Crystal record: RbTlTe2 (P63/mmc)

This crystal was built from RbYTe2 (P63/mmc) by replacing Y by Bi, then replacing Bi by Tl.

PBEsol: plane-wave DFT, gave the structure
r2SCAN+SOC: meta-GGA DFT, relaxed for itself
PET-OMat-S: machine-learned potential, relaxed for itself

Computing times, on virtual CPUs of a shared Intel Xeon (Granite Rapids) server
Method | k-points | One run
PBEsol | 9×9×2 | 67 s on 1 CPU
r2SCAN+SOC | 9×9×2 | 1.7 min on 8 CPUs
PET-OMat-S | n/a | under 1 s on 1 CPU
One run is the wall time to compute the 8-atom cell from scratch, at fixed geometry with those k-points, plus any analysis of its bands, orbitals and charges, which differs between methods.

A machine-learned potential finds that this structure, once disturbed, distorts and gains at least 85 meV per atom. The density of states is a broadened average over interpolated bands, and can be 20% or more from the value at the Fermi level itself. The orbitals' densities at the program's own Fermi level add up to more than the PBEsol density of states. Two such values in three are over 10% too low, and some by half.

data_RbTlTe2
_symmetry_space_group_name_H-M 'P63/mmc'
_symmetry_Int_Tables_number 194
_cell_length_a 4.425
_cell_length_b 4.425
_cell_length_c 17.141
_cell_angle_alpha 90
_cell_angle_beta 90
_cell_angle_gamma 120
loop_
_atom_site_label
_atom_site_fract_x
_atom_site_fract_y
_atom_site_fract_z
Rb1 0.3333 0.6667 0.25
Tl1 0 0 0
Te1 0.6667 0.3333 0.0992

Property | Method and value
Formation energy (eV/atom) | PBEsol gives −0.360, r2SCAN+SOC gives −0.505, PET-OMat-S gives −0.378
Volume per atom (Å³) | PBEsol gives 36.34, r2SCAN+SOC gives 37.94, PET-OMat-S gives 39.07
Bulk modulus (GPa) | PBEsol gives 25
Density of states at E_F (states/eV per atom) | PBEsol gives 0.31, r2SCAN+SOC gives 0.18
Shear modulus (GPa) | PBEsol gives 5
Highest phonon at Γ (cm⁻¹) | PBEsol gives 119, PET-OMat-S gives 103

It has no band gap in PBEsol, and the states at the Fermi level are mainly Te p.

At 0 K, PBEsol finds no imaginary vibration at the zone centre, though PET-OMat-S finds it unstable against strain.